Crystal record: MgCdHg3Te5 (R3m)

The starting structure is that of HgTe (F-43m), with 1/5 of the Hg replaced by Cd and 1/5 of the Hg replaced by Mg in one ordered arrangement.

Method
The geometry is from r2SCAN (our DFT code, 500 eV cutoff) under symmetry constraints. Single-point runs followed with the hybrid HSE06 (VASP).

Computing times, on virtual CPUs of a shared AMD EPYC server
Method | k-points | One run
r2SCAN (our DFT code) | 6×6×6 | 2.5 min on 1 CPU
TASK (VASP) | 6×6×6 | not given
r2SCAN+rVV10 (VASP) | 6×6×6 | not given
HISS (our DFT code) | 3×3×3 | 1.9 min on 2 CPUs
HSE06 (VASP) | 3×3×3 | not given
One run is the wall time to compute the 10-atom cell from scratch, at fixed geometry with those k-points, plus any analysis of its bands, orbitals and charges, which differs between methods.

Spin-orbit coupling is left out of the properties listed below, though the crystal holds Hg and Te. For the thermal conductivity, force constants were fitted to randomly displaced supercells, with k-meshes of their own, for the phonons' Boltzmann equation with three-phonon, four-phonon and isotope scattering. The crystal is perfect, ordered and at its 0 K volume, and conduction and scattering by electrons are left out. With r2SCAN or PBEsol, half of about 90 measured crystals came within a fifth and nine in ten within a factor of 2, not counting the softest and most anharmonic, for which no value is given. Heat that tunnels between modes is added, by Wigner's formula. Where a gap was too narrow for Born charges, long-range dipole forces are left out, which in tests changed a value by up to about 10%. A random alloy can conduct several times less than an ordered one, and tens of times less if its masses differ widely. A learned potential lacks long-range dipole forces, and is typically 10 to 25% from DFT.

Structure
The crystal is trigonal, R3m (No. 160, hexagonal axes), with a = 4.639 Å, c = 56.503 Å. Its sites are Mg 3a (0, 0, 0.9995); Cd 3a (0, 0, 0.7996); Te 3a (0, 0, 0.0492), 3a (0, 0, 0.4498), 3a (0, 0, 0.8499), 3a (0, 0, 0.2504), 3a (0, 0, 0.6513); Hg 3a (0, 0, 0.3994), 3a (0, 0, 0.2001), 3a (0, 0, 0.6007).

Properties
Method | Band gap (eV) | Formation energy (eV/atom) | Volume per atom (Å³) | Mean lattice thermal conductivity at 300 K (W/(m K))
r2SCAN | 0.17 | −0.438 | 35.10 | 1.14
HSE06 | 0.58 | n/a | n/a | n/a

The r2SCAN gap is so narrow that the bands may be crossed or inverted. With a new fit of force constants to other supercells, with denser k-meshes, and a denser mesh of phonons, r2SCAN gives a mean lattice thermal conductivity at 300 K of 1.35 W/(m K). PBEsol in our DFT code disagrees on the mean lattice thermal conductivity at 300 K, giving 1.52 W/(m K). The hybrid HISS in our DFT code disagrees on the band gap, giving 0.86 eV.

Stability
At 0 K, r2SCAN finds no imaginary vibration at the zone centre.